Crystal record: KSbP2 (Fd-3m)

KSbP2 was derived from CsSbP2 (Fd-3m; itself made from CsNbN2 by substitution) by replacing Cs by K.

We optimised the atoms and lattice with plane-wave PBE in GPAW, keeping the symmetry. For comparison we relaxed it with the machine-learned potential SevenNet-l3i5 and LDA (VASP).

Computing times, on virtual CPUs of a shared server
Method | k-points | One run
PBE (GPAW) | 6×6×6 | 25 min on 2 CPUs
LDA (VASP) | 6×6×6 | not given
r2SCAN (VASP) | 6×6×6 | not given
SevenNet-l3i5 | n/a | under 1 s on 1 CPU
One run is the wall time to compute the 8-atom cell from scratch, at fixed geometry with those k-points, plus any analysis of its bands, orbitals and charges, which differs between methods.

A machine-learned potential finds that this structure, once disturbed, distorts and gains at least 726 meV per atom. The density of states is a broadened average over interpolated bands, and can be 20% or more from the value at the Fermi level itself. The formation energy's elemental references include orthorhombic P. The k-mesh alone can make changes of about 3% in the density of states, so its trend here is hardly resolved.

The crystal is cubic (Fd-3m). Its primitive cell in extended XYZ format, in Å:
8
Lattice="0 5.7364 5.7364 5.7364 0 5.7364 5.7364 5.7364 0" pbc="T T T"
P 7.17 7.17 7.17
P 7.17 4.302 4.302
P 4.302 7.17 4.302
P 4.302 4.302 7.17
Sb 8.605 8.605 8.605
Sb 5.736 5.736 5.736
K 2.868 2.868 2.868
K 0 0 0

Property | PBE | SevenNet-l3i5 | LDA
Formation energy (eV/atom) | 0.555 | 0.568 | 0.707
Volume per atom (Å³) | 47.19 | 42.93 | 45.27
Bulk modulus (GPa) | n/a | 117 | n/a
Density of states at E_F (states/eV per atom) | 0.96 | n/a | 0.89
Highest phonon at Γ (cm⁻¹) | n/a | 337 | n/a

It has no band gap in PBE, and the states at the Fermi level are mainly P p.

At 0 K, local-orbital PBEsol in the program CP2K finds it unstable, with imaginary vibration at the zone centre (down to 145i cm⁻¹). In PBE it is unstable against its elements.